Relaxed structures: In7P2As3Sb2

In In7P2As3Sb2, one In atom in 21 (site 1 of 7) was replaced by Al, Si or Fe. All runs used one cell of 42 atoms, in which the atoms and the lattice relaxed.

In7P2As3Sb2 (Cm), relaxed in r2SCAN (our DFT code):
{"group": "Cm", "cell": {"a": 7.565, "b": 4.364, "c": 25.189, "beta": 95.73}, "sites": [["As", "2a", 0.0353, 0, 0.1061], ["As", "2a", 0.392, 0.5, 0.6762], ["As", "2a", 0.4676, 0, 0.4033], ["In", "2a", 0.0005, 0, 0.001], ["In", "2a", 0.0702, 0.5, 0.7103], ["In", "2a", 0.1459, 0, 0.4378], ["In", "2a", 0.2135, 0.5, 0.1405], ["In", "2a", 0.2811, 0, 0.8431], ["In", "2a", 0.3569, 0.5, 0.5705], ["In", "2a", 0.433, 0, 0.2984], ["P", "2a", 0.1043, 0.5, 0.8129], ["P", "2a", 0.18, 0, 0.5401], ["Sb", "2a", 0.251, 0.5, 0.2534], ["Sb", "2a", 0.3187, 0, 0.9564]]}

In7P2As3Sb2 (Cm), relaxed in PBEsol (our DFT code):
{"group": "Cm", "cell": {"a": 7.526, "b": 4.343, "c": 25.075, "beta": 95.74}, "sites": [["As", "2a", 0.0353, 0, 0.1061], ["As", "2a", 0.392, 0.5, 0.6762], ["As", "2a", 0.4677, 0, 0.4034], ["In", "2a", 0.0003, 0, 0.0009], ["In", "2a", 0.0702, 0.5, 0.7105], ["In", "2a", 0.146, 0, 0.4379], ["In", "2a", 0.2135, 0.5, 0.1405], ["In", "2a", 0.2811, 0, 0.843], ["In", "2a", 0.3569, 0.5, 0.5704], ["In", "2a", 0.4329, 0, 0.2985], ["P", "2a", 0.1043, 0.5, 0.813], ["P", "2a", 0.1801, 0, 0.5402], ["Sb", "2a", 0.2511, 0.5, 0.2533], ["Sb", "2a", 0.3186, 0, 0.9561]]}

In7P2As3Sb2 (Cm), relaxed in SG4 (VASP):
{"group": "Cm", "cell": {"a": 7.52, "b": 4.335, "c": 25.057, "beta": 95.72}, "sites": [["As", "2a", 0.0352, 0, 0.1061], ["As", "2a", 0.3919, 0.5, 0.6761], ["As", "2a", 0.4676, 0, 0.4037], ["In", "2a", 0.0006, 0, 0.0009], ["In", "2a", 0.0702, 0.5, 0.7105], ["In", "2a", 0.146, 0, 0.4382], ["In", "2a", 0.2135, 0.5, 0.1404], ["In", "2a", 0.281, 0, 0.8426], ["In", "2a", 0.3569, 0.5, 0.5704], ["In", "2a", 0.4332, 0, 0.2987], ["P", "2a", 0.1043, 0.5, 0.8129], ["P", "2a", 0.1801, 0, 0.5404], ["Sb", "2a", 0.2509, 0.5, 0.2533], ["Sb", "2a", 0.3185, 0, 0.9558]]}

In7P2As3Sb2 (Cm), relaxed in r2SCANh (our DFT code):
{"group": "Cm", "cell": {"a": 7.549, "b": 4.346, "c": 25.069, "beta": 95.71}, "sites": [["As", "2a", 0.0353, 0, 0.1062], ["As", "2a", 0.3919, 0.5, 0.6763], ["As", "2a", 0.4674, 0, 0.403], ["In", "2a", 0.0013, 0, 0.0009], ["In", "2a", 0.0702, 0.5, 0.7105], ["In", "2a", 0.1458, 0, 0.4374], ["In", "2a", 0.2137, 0.5, 0.1406], ["In", "2a", 0.2812, 0, 0.8437], ["In", "2a", 0.3567, 0.5, 0.5704], ["In", "2a", 0.4332, 0, 0.2978], ["P", "2a", 0.1042, 0.5, 0.8131], ["P", "2a", 0.1797, 0, 0.54], ["Sb", "2a", 0.2505, 0.5, 0.2535], ["Sb", "2a", 0.3189, 0, 0.9567]]}

Al substituting for In (site 1 of 7) in In7P2As3Sb2 (Cm), 1 in 21, relaxed in r2SCAN (our DFT code):
42
Lattice="-6.5378 -3.7746 0.0026 6.5306 -3.7622 -0.0013 2.1717 1.2539 24.9618" pbc="T T T"
In -2.18 -3.769 0.006
In 2.176 -3.766 0.005
Sb -4.457 -2.573 1.028
Sb 4.451 -2.565 1.024
Sb -0.003 -2.4 1.026
In -4.372 -2.524 3.864
In -0.003 -2.498 3.862
In 4.366 -2.516 3.861
P -0.007 -5.014 4.63
P -2.191 -1.265 4.63
P 2.185 -1.261 4.629
In -0.007 -5.02 7.197
In -2.185 -1.262 7.197
In 2.179 -1.258 7.196
As -2.185 -3.772 8.067
As 2.171 -3.769 8.065
As -0.003 -0.002 8.053
In -2.185 -3.772 10.711
In 2.172 -3.769 10.709
In -0.002 -0.001 10.701
P -4.364 -2.519 11.483
P -0.007 -2.513 11.475
P 4.351 -2.511 11.474
In -4.364 -2.52 14.046
In -0.007 -2.514 14.037
In 4.35 -2.511 14.035
As -0.014 -5.026 14.912
As -2.184 -1.261 14.912
As 2.171 -1.261 14.91
In -0.012 -5.02 17.538
In -2.172 -1.254 17.539
In 2.177 -1.263 17.537
Sb -2.199 -3.769 18.683
Sb 2.167 -3.782 18.682
Sb 0.003 0.002 18.681
In -2.205 -3.765 21.517
In 2.168 -3.789 21.516
In 0.01 0.006 21.516
As -0.01 -2.517 22.335
As 4.346 -2.513 22.333
As -4.366 -2.521 22.467
Al -4.364 -2.52 24.944

Al substituting for In (site 1 of 7) in In7P2As3Sb2 (Cm), 1 in 21, relaxed in PBEsol (our DFT code):
42
Lattice="-6.5036 -3.7548 0.0013 6.4993 -3.7474 -0.0007 2.1641 1.2494 24.8543" pbc="T T T"
In -2.168 -3.751 0.009
In 2.166 -3.749 0.008
Sb -4.432 -2.559 1.03
Sb 4.429 -2.554 1.029
Sb -0.001 -2.39 1.029
In 4.345 -2.505 3.85
In -4.347 -2.51 3.851
In -0.001 -2.487 3.85
P -0.004 -4.991 4.609
P -2.178 -1.258 4.609
P 2.175 -1.255 4.608
In -0.004 -4.997 7.164
In -2.173 -1.255 7.164
In 2.17 -1.253 7.163
As -2.172 -3.753 8.031
As 2.163 -3.752 8.031
As -0.002 -0.001 8.017
In -2.172 -3.753 10.666
In 2.164 -3.752 10.665
In -0.001 0 10.656
P -4.339 -2.505 11.428
P -0.004 -2.501 11.421
P 4.332 -2.5 11.421
In -4.34 -2.505 13.981
In -0.004 -2.501 13.972
In 4.331 -2.501 13.971
As -0.01 -5.001 14.844
As -2.17 -1.253 14.845
As 2.163 -1.255 14.844
In -0.01 -4.997 17.46
In 2.167 -1.258 17.46
In -2.161 -1.247 17.461
Sb 2.161 -3.763 18.603
Sb -2.183 -3.749 18.603
Sb 0.006 0.003 18.602
In 2.162 -3.769 21.42
In -2.187 -3.745 21.421
In 0.013 0.007 21.42
As -0.005 -2.503 22.241
As 4.329 -2.501 22.24
As -4.34 -2.505 22.361
Al -4.338 -2.505 24.834

Si substituting for In (site 1 of 7) in In7P2As3Sb2 (Cm), 1 in 21, relaxed in r2SCAN (our DFT code):
42
Lattice="-6.5579 -3.7862 0.0019 6.5597 -3.7892 -0.001 2.1804 1.2588 24.7785" pbc="T T T"
Sb -4.504 -2.6 1.001
Sb 4.506 -2.602 0.999
Sb 0.001 -2.372 1
In -4.411 -2.547 3.896
In -0.003 -2.488 3.895
In 4.404 -2.548 3.894
P -0.002 -5.027 4.575
P -2.212 -1.277 4.574
P 2.206 -1.278 4.574
In -0.003 -5.044 7.173
In -2.198 -1.269 7.173
In 2.19 -1.27 7.172
As -2.189 -3.789 8.006
As 2.184 -3.791 8.005
As -0.003 -0.002 7.982
In -2.19 -3.788 10.667
In 2.184 -3.792 10.666
In -0.002 -0.001 10.65
P -4.376 -2.526 11.386
P -0.002 -2.525 11.374
P 4.372 -2.528 11.373
In -0.002 -2.525 13.937
In 4.372 -2.529 13.936
In -4.376 -2.527 13.954
As -0.006 -5.047 14.796
As -2.184 -1.261 14.797
As 2.186 -1.271 14.795
In -0.015 -5.043 17.42
In -2.174 -1.255 17.421
In 2.184 -1.281 17.419
Sb -2.207 -3.776 18.535
Sb 2.186 -3.813 18.534
Sb 0.019 0.011 18.535
In -2.203 -3.782 21.349
In 2.183 -3.806 21.348
In 0.01 0.006 21.35
As -0.003 -2.527 22.119
As 4.369 -2.528 22.118
As -4.374 -2.526 22.354
In -0.005 -2.528 24.722
In 4.367 -2.529 24.721
Si -4.378 -2.528 24.762

Si substituting for In (site 1 of 7) in In7P2As3Sb2 (Cm), 1 in 21, relaxed in PBEsol (our DFT code):
42
Lattice="-6.5251 -3.7673 0.0028 6.5277 -3.7718 -0.0014 2.1669 1.2511 24.6583" pbc="T T T"
Sb -4.477 -2.585 1.006
Sb 4.481 -2.587 1.003
Sb 0.003 -2.365 1.004
In -4.39 -2.535 3.881
In -0.004 -2.476 3.879
In 4.381 -2.537 3.877
P 2.195 -1.273 4.55
P -0.002 -5.002 4.551
P -2.203 -1.272 4.551
In -0.004 -5.02 7.134
In -2.189 -1.264 7.134
In 2.178 -1.266 7.133
As -0.005 -0.003 7.941
As -2.18 -3.771 7.969
As 2.172 -3.774 7.967
In -2.181 -3.77 10.618
In 2.172 -3.775 10.616
In -0.003 -0.002 10.598
P -4.356 -2.515 11.329
P -0.003 -2.513 11.315
P 4.35 -2.518 11.314
In -4.356 -2.515 13.886
In -0.004 -2.513 13.867
In 4.35 -2.518 13.866
As -0.007 -5.023 14.722
As -2.174 -1.255 14.723
As 2.174 -1.266 14.721
In -0.016 -5.02 17.335
In 2.172 -1.276 17.334
In -2.164 -1.249 17.336
Sb -2.197 -3.758 18.448
Sb 2.174 -3.796 18.447
Sb 0.019 0.011 18.448
In -2.196 -3.763 21.247
In 2.171 -3.792 21.246
In 0.011 0.006 21.249
As -0.004 -2.516 22.01
As 4.347 -2.517 22.008
As -4.354 -2.514 22.243
Si -4.358 -2.516 24.649
In -0.007 -2.517 24.604
In 4.344 -2.519 24.602

Si substituting for In (site 1 of 7) in In7P2As3Sb2 (Cm), 1 in 21, relaxed in SG4 (VASP):
42
Lattice="-6.5189 -3.7637 0.0026 6.521 -3.7673 -0.0013 2.1653 1.2502 24.6239" pbc="T T T"
Sb -4.474 -2.583 1.012
Sb 4.477 -2.585 1.01
Sb 0.002 -2.362 1.011
In -4.387 -2.533 3.884
In -0.003 -2.471 3.882
In 4.38 -2.535 3.881
P -0.002 -4.994 4.544
P -2.201 -1.271 4.543
P 2.195 -1.272 4.543
In -0.005 -5.013 7.123
In -2.186 -1.262 7.123
In 2.177 -1.265 7.122
As -0.004 -0.002 7.928
As -2.178 -3.767 7.957
As 2.17 -3.77 7.956
In -2.177 -3.766 10.605
In 2.171 -3.77 10.604
In -0.001 -0.001 10.585
P -4.35 -2.512 11.306
P -0.002 -2.51 11.291
P 4.347 -2.514 11.29
In -0.003 -2.511 13.84
In 4.345 -2.515 13.839
In -4.351 -2.512 13.86
As -0.008 -5.018 14.694
As -2.171 -1.254 14.695
As 2.172 -1.265 14.692
In -0.019 -5.012 17.305
In 2.171 -1.278 17.304
In -2.158 -1.246 17.306
Sb -2.198 -3.752 18.424
Sb 2.172 -3.795 18.423
Sb 0.022 0.013 18.425
In -2.197 -3.758 21.222
In 2.168 -3.791 21.221
In 0.011 0.006 21.224
As -0.005 -2.515 21.979
As 4.341 -2.514 21.978
As -4.351 -2.512 22.218
In -0.007 -2.514 24.571
In 4.34 -2.516 24.57
Si 2.165 1.25 24.616

Si substituting for In (site 1 of 7) in In7P2As3Sb2 (Cm), 1 in 21, relaxed in HSE06 (our DFT code):
42
Lattice="-6.541 -3.7765 -0.0036 6.5373 -3.77 0.0018 2.1903 1.2645 24.8997" pbc="T T T"
Sb -4.493 -2.594 1.012
Sb 4.489 -2.591 1.013
Sb -0.003 -2.363 1.011
In -4.387 -2.533 3.898
In 0.005 -2.475 3.9
In 4.397 -2.529 3.902
P 0.001 -5.007 4.605
P -2.194 -1.266 4.606
P 2.201 -1.265 4.607
In 0.002 -5.021 7.194
In -2.18 -1.259 7.194
In 2.19 -1.258 7.196
As -2.178 -3.772 8.046
As 2.182 -3.771 8.048
As 0.005 0.003 8.031
In -2.178 -3.771 10.704
In 2.183 -3.771 10.706
In 0.007 0.004 10.694
P 0.003 -2.512 11.444
P 4.363 -2.512 11.445
P -4.358 -2.516 11.45
In -4.356 -2.515 14.016
In 0.004 -2.511 14.006
In 4.365 -2.511 14.008
As -0.002 -5.026 14.874
As -2.173 -1.255 14.873
As 2.184 -1.259 14.876
In -0.008 -5.02 17.502
In 2.186 -1.267 17.504
In -2.164 -1.249 17.501
Sb -2.195 -3.762 18.621
Sb 2.182 -3.79 18.623
Sb 0.021 0.012 18.619
In -2.189 -3.761 21.435
In 2.186 -3.785 21.437
In 0.023 0.014 21.432
As 0.005 -2.51 22.232
As 4.366 -2.51 22.234
As -4.356 -2.515 22.456
In 0.009 -2.51 24.839
In 4.368 -2.508 24.84
Si -4.349 -2.511 24.881

Fe substituting for In (site 1 of 7) in In7P2As3Sb2 (Cm), 1 in 21, spin-polarized, relaxed in r2SCAN (our DFT code):
42
Lattice="-6.5135 -3.7606 0.0032 6.5099 -3.7542 -0.0016 2.162 1.2482 25.0265" pbc="T T T"
In -2.17 -3.75 0.024
In 2.177 -3.758 0.023
Sb -4.52 -2.61 1.036
Sb 4.508 -2.592 1.039
Sb 0.005 -2.314 1.041
In -4.355 -2.515 3.877
In -0.006 -2.499 3.88
In 4.343 -2.51 3.878
P -2.185 -1.261 4.649
P 2.173 -1.258 4.65
P -0.007 -5.004 4.651
In -0.006 -5.008 7.219
In -2.18 -1.259 7.217
In 2.17 -1.256 7.217
As -2.177 -3.761 8.094
As 2.164 -3.759 8.093
As -0.005 -0.003 8.08
In -2.177 -3.761 10.739
In 2.165 -3.759 10.738
In -0.004 -0.002 10.729
P -4.348 -2.51 11.512
P -0.006 -2.506 11.509
P 4.336 -2.506 11.507
In -4.348 -2.51 14.076
In -0.006 -2.507 14.072
In 4.336 -2.506 14.07
As 2.165 -1.256 14.949
As -0.009 -5.012 14.95
As -2.177 -1.257 14.951
In -0.005 -5.01 17.577
In -2.174 -1.255 17.577
In 2.168 -1.254 17.575
Sb -2.18 -3.761 18.73
Sb 2.163 -3.762 18.728
Sb -0.003 -0.002 18.726
In -2.195 -3.752 21.567
In 2.163 -3.779 21.566
In 0.01 0.006 21.563
As -0.007 -2.508 22.411
As 4.334 -2.506 22.41
As -4.349 -2.511 22.503
Fe -4.356 -2.515 24.918

Fe substituting for In (site 1 of 7) in In7P2As3Sb2 (Cm), 1 in 21, spin-polarized, relaxed in PBEsol (our DFT code) (doubtful):
42
Lattice="-6.4595 -3.7294 0.0013 6.4539 -3.7197 -0.0007 2.1493 1.2409 24.9613" pbc="T T T"
In -2.154 -3.73 0.039
In 2.146 -3.72 0.038
Sb -4.553 -2.629 1.027
Sb 4.552 -2.632 1.027
Sb -0.009 -2.191 1.028
In -4.313 -2.49 3.851
In -0.001 -2.471 3.853
In 4.313 -2.485 3.853
P -0.003 -4.955 4.626
P -2.163 -1.249 4.629
P 2.162 -1.245 4.626
In -0.004 -4.959 7.18
In -2.159 -1.247 7.182
In 2.158 -1.244 7.179
As -0.001 -0.001 8.047
As -2.157 -3.727 8.067
As 2.148 -3.724 8.066
In -2.156 -3.727 10.699
In 2.148 -3.724 10.699
In -0.001 -0.001 10.685
P -4.31 -2.489 11.472
P -0.004 -2.482 11.47
P 4.302 -2.482 11.469
In -4.311 -2.489 14.021
In -0.005 -2.483 14.019
In 4.302 -2.482 14.018
As -0.009 -4.967 14.907
As -2.158 -1.246 14.907
As 2.148 -1.244 14.907
In 0 -4.971 17.52
In -2.163 -1.249 17.519
In 2.149 -1.234 17.519
Sb -2.157 -3.73 18.704
Sb 2.145 -3.722 18.704
Sb -0.008 -0.005 18.704
In 2.147 -3.766 21.538
In -2.193 -3.707 21.538
In 0.033 0.019 21.539
As -0.005 -2.486 22.366
As 4.299 -2.481 22.366
As -4.31 -2.489 22.534
Fe -4.306 -2.486 24.864
